Relaxed structures: In2AlSb3

In In2AlSb3, one Al atom in 6 was replaced by Mg, Zn or Ge. All runs used one cell of 36 atoms, in which the atoms and the lattice relaxed.

In2AlSb3 (P1), relaxed in PBEsol:
36
Lattice="9.7098 2.8481 -0.0564 5.1733 -2.8425 -8.277 -4.5406 5.7152 -8.2355" pbc="T T T"
In 8.192 5.714 -14.465
In 4.956 2.863 -14.444
Sb 1.981 2.865 -13.686
Sb 8.455 2.863 -13.721
Al 3.351 0.014 -11.593
Al 0.113 2.867 -11.579
Al 6.587 2.864 -11.614
Al 3.349 5.717 -11.6
Sb 10.274 2.863 -11.181
Sb 7.036 5.716 -11.168
Sb 3.8 2.866 -11.146
In 4.814 0.014 -9.066
In 11.288 0.012 -9.101
In 1.576 2.867 -9.052
In 8.05 2.864 -9.087
In 4.812 5.717 -9.073
In -1.662 5.719 -9.038
Sb 8.392 0.011 -8.31
Sb 5.154 2.864 -8.296
Sb 11.628 2.862 -8.331
Sb 1.916 5.717 -8.282
Sb 8.39 5.714 -8.317
In 6.259 0.001 -6.194
In 3.021 2.853 -6.18
In 9.494 2.851 -6.216
In 6.256 5.704 -6.202
Sb 9.757 0 -5.472
Sb 6.519 2.853 -5.458
Sb 3.284 0.002 -5.436
Sb 0.046 2.855 -5.423
Al 4.651 2.854 -3.351
Al 1.415 0.004 -3.329
Sb 5.102 0.003 -2.897
Sb 1.864 2.855 -2.883
Sb 8.338 2.853 -2.918
Sb 9.692 2.852 -0.068

In2AlSb3 (P1), relaxed in HSE06:
36
Lattice="9.7515 2.8556 0.0053 5.1421 -2.8486 -8.3604 -4.6052 5.7034 -8.3678" pbc="T T T"
In 4.881 2.853 -14.612
In 8.132 5.706 -14.611
Sb 1.889 2.851 -13.851
Sb 8.39 2.854 -13.847
Al 3.309 0.005 -11.718
Al 0.06 2.855 -11.721
Al 6.56 2.858 -11.717
Al 3.311 5.708 -11.719
Sb 3.783 2.857 -11.271
Sb 10.283 2.859 -11.267
Sb 7.034 5.71 -11.269
In 4.767 0.006 -9.178
In 11.267 0.009 -9.174
In 1.517 2.857 -9.181
In 8.018 2.859 -9.177
In -1.732 5.708 -9.183
In 4.769 5.71 -9.179
Sb 8.368 0.005 -8.358
Sb 14.868 0.008 -8.354
Sb 5.119 2.856 -8.361
Sb 11.619 2.858 -8.357
Sb 1.869 5.707 -8.363
Sb 8.37 5.709 -8.359
In 6.237 0 -6.247
In 2.988 2.851 -6.249
In 9.488 2.853 -6.245
In 6.239 5.704 -6.248
Sb 3.245 -0.001 -5.486
Sb 9.746 0.001 -5.482
Sb -0.004 2.849 -5.488
Sb 6.497 2.852 -5.484
Al 1.416 0.003 -3.355
Al 4.667 2.856 -3.354
Sb 5.139 0.004 -2.905
Sb 1.89 2.855 -2.908
Sb 8.39 2.857 -2.904

Mg substituting for Al in In2AlSb3 (P1), 1 in 6, relaxed in PBEsol:
36
Lattice="9.7213 2.8655 -0.0482 5.1734 -2.861 -8.2712 -4.5452 5.7262 -8.2243" pbc="T T T"
In 8.167 5.717 -14.476
In 4.946 2.863 -14.406
Sb 2.01 2.86 -13.748
Sb 8.484 2.876 -13.676
Al 3.356 -0.007 -11.601
Mg 0.07 2.87 -11.563
Al 6.55 2.862 -11.612
Al 3.349 5.734 -11.568
Sb 6.909 5.733 -11.165
Sb 10.303 2.807 -11.144
Sb 3.737 2.864 -11.129
In 4.81 0.001 -9.059
In 11.306 0.013 -9.083
In 8.04 2.868 -9.094
In -1.662 5.729 -9.035
In 4.835 5.734 -9.006
In 1.675 2.864 -8.884
Sb 5.163 -2.849 -8.286
Sb 8.399 0.006 -8.346
Sb 11.65 2.843 -8.3
Sb -1.281 2.86 -8.325
Sb 5.146 2.855 -8.289
Sb 1.924 5.756 -8.251
In 6.283 0.005 -6.188
In 9.496 2.86 -6.222
In 6.307 5.72 -6.195
In 3.071 2.861 -6.091
Sb 9.738 0.001 -5.471
Sb 6.538 2.863 -5.457
Sb 3.3 -0.026 -5.411
Sb 0.054 2.857 -5.446
Al 4.642 2.875 -3.367
Al 1.397 0.008 -3.332
Sb 5.121 0.082 -2.878
Sb 1.85 2.866 -2.876
Sb 8.331 2.866 -2.92

Mg substituting for Al in In2AlSb3 (P1), 1 in 6, relaxed in r2SCAN:
36
Lattice="9.7276 2.8926 0.1229 5.0304 -2.8875 -8.3981 -4.6865 5.754 -8.5087" pbc="T T T"
In 4.683 2.869 -14.642
In 7.917 5.748 -14.611
Sb 1.7 2.849 -14.169
Sb 8.172 2.877 -13.912
Al 3.225 -0.031 -11.759
Mg -0.037 2.88 -11.806
Al 6.406 2.868 -11.718
Al 3.255 5.777 -11.703
Sb 3.585 2.875 -11.375
Sb 10.18 2.817 -11.305
Sb 6.773 5.764 -11.334
In -1.821 5.764 -9.32
In 4.634 -0.007 -9.218
In 7.903 2.874 -9.211
In 11.161 0.018 -9.137
In 4.688 5.767 -9.133
In 1.579 2.87 -9.046
Sb 8.208 0 -8.451
Sb 8.297 5.761 -8.544
Sb 4.96 2.859 -8.398
Sb 1.725 5.804 -8.443
Sb 14.695 0.023 -8.28
Sb 11.44 2.845 -8.299
In 6.208 5.758 -6.277
In 6.176 -0.005 -6.188
In 2.909 2.885 -6.142
In 9.361 2.88 -6.132
Sb 3.12 -0.01 -5.567
Sb -0.149 2.874 -5.618
Sb 6.344 2.888 -5.594
Sb 9.567 -0.004 -5.47
Al 1.421 0.006 -3.332
Al 4.678 2.89 -3.327
Sb 5.168 0.084 -2.893
Sb 1.888 2.888 -2.912
Sb 8.369 2.9 -2.874

Mg substituting for Al in In2AlSb3 (P1), 1 in 6, relaxed in HSE06:
36
Lattice="9.7511 2.8708 0.0351 5.1174 -2.8646 -8.3577 -4.6229 5.7112 -8.382" pbc="T T T"
In 4.845 2.852 -14.583
In 8.061 5.698 -14.626
Sb 1.898 2.834 -13.969
Sb 8.377 2.863 -13.787
Al 3.282 -0.019 -11.729
Al 6.49 2.848 -11.689
Mg -0.023 2.865 -11.75
Al 3.289 5.725 -11.668
Sb 10.258 2.804 -11.253
Sb 3.675 2.857 -11.269
Sb 6.837 5.725 -11.273
In 4.731 -0.007 -9.18
In 7.991 2.867 -9.176
In -1.753 5.708 -9.209
In 11.257 0.028 -9.15
In 4.785 5.726 -9.087
In 1.619 2.849 -9.014
Sb -1.335 2.85 -8.47
Sb 8.34 -0.003 -8.424
Sb 1.85 5.755 -8.374
Sb 5.1 -2.844 -8.346
Sb 5.084 2.836 -8.349
Sb 11.604 2.837 -8.3
In 6.276 5.71 -6.251
In 6.255 0.002 -6.23
In 3.011 2.861 -6.157
In 9.46 2.853 -6.226
Sb 3.24 -0.027 -5.481
Sb -0.014 2.849 -5.524
Sb 6.494 2.861 -5.496
Sb 9.706 -0.002 -5.445
Al 1.389 0.014 -3.356
Al 4.649 2.869 -3.369
Sb 5.147 0.081 -2.883
Sb 1.867 2.864 -2.891
Sb 8.354 2.87 -2.903

Zn substituting for Al in In2AlSb3 (P1), 1 in 6, relaxed in PBEsol:
36
Lattice="9.7004 2.8548 -0.0647 5.1747 -2.8444 -8.2762 -4.5189 5.6968 -8.2134" pbc="T T T"
Sb 10.343 5.705 -16.543
In 4.941 2.852 -14.444
In 8.242 5.701 -14.388
Sb 8.473 2.833 -13.707
Sb 5.255 5.694 -13.671
Sb 1.989 2.851 -13.632
Al 3.35 0.004 -11.594
Zn 0.088 2.855 -11.626
Al 6.593 2.865 -11.615
Al 3.352 5.704 -11.602
Sb 10.271 2.859 -11.164
Sb 3.816 2.854 -11.127
Sb 7.067 5.71 -11.15
In 4.824 0.003 -9.064
In 11.319 0.009 -9.056
In 1.533 2.856 -9.131
In 8.048 2.859 -9.077
In 4.834 5.707 -9.078
In -1.652 5.7 -9.019
Sb 1.931 0.017 -8.27
Sb 8.41 0.008 -8.317
Sb 5.158 2.854 -8.283
Sb 1.94 5.685 -8.26
Sb 8.392 5.703 -8.298
In 6.275 -0.001 -6.203
In 3.005 2.844 -6.212
In 9.492 2.847 -6.219
In 6.264 5.706 -6.189
Sb 3.303 0.011 -5.421
Sb 0.064 2.846 -5.41
Sb 6.522 2.851 -5.448
Al 1.407 0.003 -3.338
Al 4.663 2.857 -3.335
Sb 5.092 0.014 -2.89
Sb 1.877 2.857 -2.876
Sb 8.326 2.859 -2.914

Zn substituting for Al in In2AlSb3 (P1), 1 in 6, relaxed in r2SCAN:
36
Lattice="9.7394 2.8792 0.0261 5.1172 -2.8695 -8.4087 -4.6089 5.7233 -8.4244" pbc="T T T"
In 4.815 2.863 -14.696
In 8.134 5.737 -14.582
Sb 1.831 2.856 -13.961
Sb 8.324 2.851 -13.932
Zn 0.022 2.849 -11.857
Al 3.324 -0.01 -11.772
Al 3.328 5.73 -11.752
Al 6.565 2.866 -11.737
Sb 3.778 2.862 -11.352
Sb 10.275 2.859 -11.313
Sb 7.019 5.736 -11.323
In 1.45 2.863 -9.334
In 4.742 -0.007 -9.226
In 11.279 0.008 -9.16
In 7.988 2.876 -9.202
In -1.746 5.725 -9.231
In 4.769 5.737 -9.215
Sb 8.332 0.001 -8.441
Sb 14.803 0.009 -8.364
Sb 5.058 2.86 -8.411
Sb 11.563 2.886 -8.407
Sb 1.84 5.716 -8.427
Sb 8.322 5.736 -8.409
In 6.231 0.003 -6.269
In 2.95 2.867 -6.278
In 9.454 2.861 -6.247
In 6.218 5.743 -6.245
Sb -0.04 2.86 -5.569
Sb 3.211 0.012 -5.522
Sb 9.708 -0.004 -5.506
Sb 6.446 2.873 -5.543
Al 1.441 0.002 -3.338
Al 4.714 2.872 -3.322
Sb 5.151 0.024 -2.919
Sb 1.923 2.873 -2.918
Sb 8.393 2.88 -2.921

Zn substituting for Al in In2AlSb3 (P1), 1 in 6, relaxed in HSE06:
36
Lattice="9.7297 2.8614 -0.0058 5.1402 -2.8537 -8.3674 -4.5801 5.6985 -8.3552" pbc="T T T"
Sb 10.269 5.708 -16.706
In 4.871 2.854 -14.619
In 8.17 5.706 -14.56
Sb 1.913 2.843 -13.848
Sb 8.396 2.837 -13.844
Sb 5.169 5.693 -13.819
Zn 0.023 2.839 -11.789
Al 3.319 -0.004 -11.73
Al 6.555 2.853 -11.716
Al 3.317 5.705 -11.71
Sb 10.271 2.839 -11.26
Sb 3.776 2.852 -11.274
Sb 7.003 5.712 -11.272
In 4.767 -0.005 -9.181
In 1.497 2.855 -9.242
In 8.004 2.866 -9.173
In -1.712 5.694 -9.174
In 4.797 5.712 -9.17
In 11.29 0.005 -9.142
Sb 8.368 0.003 -8.414
Sb 5.102 2.848 -8.364
Sb 11.6 2.868 -8.383
Sb 1.89 5.694 -8.358
Sb 8.369 5.706 -8.363
In 6.263 0 -6.261
In 2.984 2.846 -6.255
In 9.484 2.842 -6.252
In 6.244 5.71 -6.237
Sb 3.263 0.006 -5.467
Sb 0.012 2.847 -5.504
Sb 6.498 2.855 -5.494
Al 1.405 0.006 -3.353
Al 4.672 2.861 -3.355
Sb 5.12 0.034 -2.91
Sb 1.893 2.859 -2.898
Sb 8.352 2.864 -2.919

Ge substituting for Al in In2AlSb3 (P1), 1 in 6, relaxed in PBEsol:
36
Lattice="9.717 2.84 -0.0622 5.1848 -2.8408 -8.2803 -4.5475 5.7297 -8.2442" pbc="T T T"
In 4.983 2.879 -14.467
In 8.22 5.723 -14.442
Sb 2.049 2.882 -13.704
Sb 8.474 2.862 -13.723
Al 3.351 0.019 -11.626
Ge 0.127 2.886 -11.585
Al 6.586 2.861 -11.642
Al 3.364 5.726 -11.622
Sb 10.284 2.801 -11.196
Sb 3.81 2.867 -11.145
Sb 6.99 5.72 -11.141
In 4.813 0.019 -9.076
In 11.288 0.013 -9.135
In 1.558 2.869 -9.084
In 8.047 2.869 -9.116
In 4.802 5.723 -9.068
In -1.676 5.726 -9.041
Sb 8.397 0.016 -8.31
Sb 14.868 0.008 -8.336
Sb 5.155 2.869 -8.279
Sb 11.642 2.863 -8.339
Sb 1.917 5.724 -8.3
Sb 8.395 5.713 -8.305
In 6.271 0.001 -6.196
In 3.019 2.858 -6.195
In 9.501 2.851 -6.243
In 6.255 5.71 -6.209
Sb 9.789 0.004 -5.476
Sb 6.54 2.854 -5.477
Sb 3.294 0.017 -5.435
Sb 0.068 2.864 -5.427
Al 4.632 2.85 -3.405
Al 1.421 0.004 -3.333
Sb 5.113 0.056 -2.901
Sb 1.855 2.848 -2.874
Sb 8.357 2.851 -2.923

Ge substituting for Al in In2AlSb3 (P1), 1 in 6, relaxed in HSE06:
36
Lattice="9.7581 2.8493 0.0088 5.1453 -2.8482 -8.3559 -4.621 5.7247 -8.3803" pbc="T T T"
In 4.892 2.877 -14.634
In 8.168 5.72 -14.567
Sb 5.158 5.725 -13.854
Sb 1.945 2.868 -13.845
Sb 8.387 2.853 -13.837
Al 3.299 -0.002 -11.743
Ge 0.071 2.882 -11.688
Al 6.54 2.85 -11.722
Al 3.323 5.731 -11.733
Sb 10.272 2.782 -11.287
Sb 3.763 2.86 -11.28
Sb 6.961 5.723 -11.252
In 4.753 0.025 -9.18
In 11.253 0.015 -9.187
In 1.503 2.863 -9.205
In 8.018 2.88 -9.198
In -1.751 5.714 -9.177
In 4.76 5.715 -9.171
Sb 8.346 0.014 -8.365
Sb 14.855 0.01 -8.36
Sb 1.866 5.726 -8.393
Sb 5.116 2.865 -8.324
Sb 11.615 2.86 -8.349
Sb 8.375 5.715 -8.32
In 2.968 2.86 -6.252
In 6.214 5.724 -6.252
In 6.25 -0.01 -6.221
In 9.484 2.846 -6.244
Sb 3.251 0.02 -5.496
Sb 0.004 2.862 -5.51
Sb 6.503 2.86 -5.527
Al 1.43 0.013 -3.351
Al 4.65 2.85 -3.409
Sb 5.145 0.069 -2.905
Sb 1.879 2.85 -2.895
Sb 8.414 2.858 -2.894
